Relaxed structures: MnZrO3

Biaxial strain was applied to MnZrO3 in the (0001) plane. Positive strain is tensile. The atoms and the rest of the lattice relaxed, so that the only stress is the imposed one.

MnZrO3 (R3c), -0.75% biaxial strain in the (0001) plane, spin-polarized, relaxed in r2SCAN (VASP):
{"group": "R3c", "cell": {"a": 5.352, "c": 14.576}, "sites": [["Mn", "6a", 0, 0, 0.139], ["O", "18b", 0.0406, 0.3557, 0.4193], ["Zr", "6a", 0, 0, 0.3531]]}

MnZrO3 (R3c), -0.75% biaxial strain in the (0001) plane, spin-polarized, relaxed in PBEsol (VASP):
{"group": "R3c", "cell": {"a": 5.299, "c": 14.532}, "sites": [["Mn", "6a", 0, 0, 0.14], ["O", "18b", 0.0363, 0.3569, 0.4192], ["Zr", "6a", 0, 0, 0.3525]]}

MnZrO3 (R3c), +0.75% biaxial strain in the (0001) plane, spin-polarized, relaxed in r2SCAN (VASP):
{"group": "R3c", "cell": {"a": 5.433, "c": 14.348}, "sites": [["Mn", "6a", 0, 0, 0.137], ["O", "18b", 0.0425, 0.3555, 0.4197], ["Zr", "6a", 0, 0, 0.3538]]}

MnZrO3 (R3c), +0.75% biaxial strain in the (0001) plane, spin-polarized, relaxed in PBEsol (VASP):
{"group": "R3c", "cell": {"a": 5.379, "c": 14.294}, "sites": [["Mn", "6a", 0, 0, 0.1378], ["O", "18b", 0.0384, 0.3568, 0.4196], ["Zr", "6a", 0, 0, 0.3534]]}

MnZrO3 (R3c), +1.5% biaxial strain in the (0001) plane, spin-polarized, relaxed in r2SCAN (VASP):
{"group": "R3c", "cell": {"a": 5.473, "c": 14.237}, "sites": [["Mn", "6a", 0, 0, 0.3639], ["O", "18b", 0.0213, 0.3113, 0.7468], ["Zr", "6a", 0, 0, 0.1458]]}

MnZrO3 (R3c), +1.5% biaxial strain in the (0001) plane, spin-polarized, relaxed in PBEsol (VASP):
{"group": "R3c", "cell": {"a": 5.419, "c": 14.178}, "sites": [["Mn", "6a", 0, 0, 0.3632], ["O", "18b", 0.016, 0.31, 0.7469], ["Zr", "6a", 0, 0, 0.1462]]}

MnZrO3 (R3c), +1.5% biaxial strain in the (0001) plane, other dimensions held, spin-polarized, relaxed in r2SCAN (VASP):
{"group": "R3c", "cell": {"a": 5.473, "c": 14.461}, "sites": [["Mn", "6a", 0, 0, 0.363], ["O", "18b", 0.0209, 0.3769, 0.4135], ["Zr", "6a", 0, 0, 0.1465]]}

MnZrO3 (R3c), +1.5% biaxial strain in the (0001) plane, other dimensions held, spin-polarized, relaxed in PBEsol (VASP):
{"group": "R3c", "cell": {"a": 5.419, "c": 14.413}, "sites": [["Mn", "6a", 0, 0, 0.3624], ["O", "18b", 0.0176, 0.3113, 0.7468], ["Zr", "6a", 0, 0, 0.147]]}
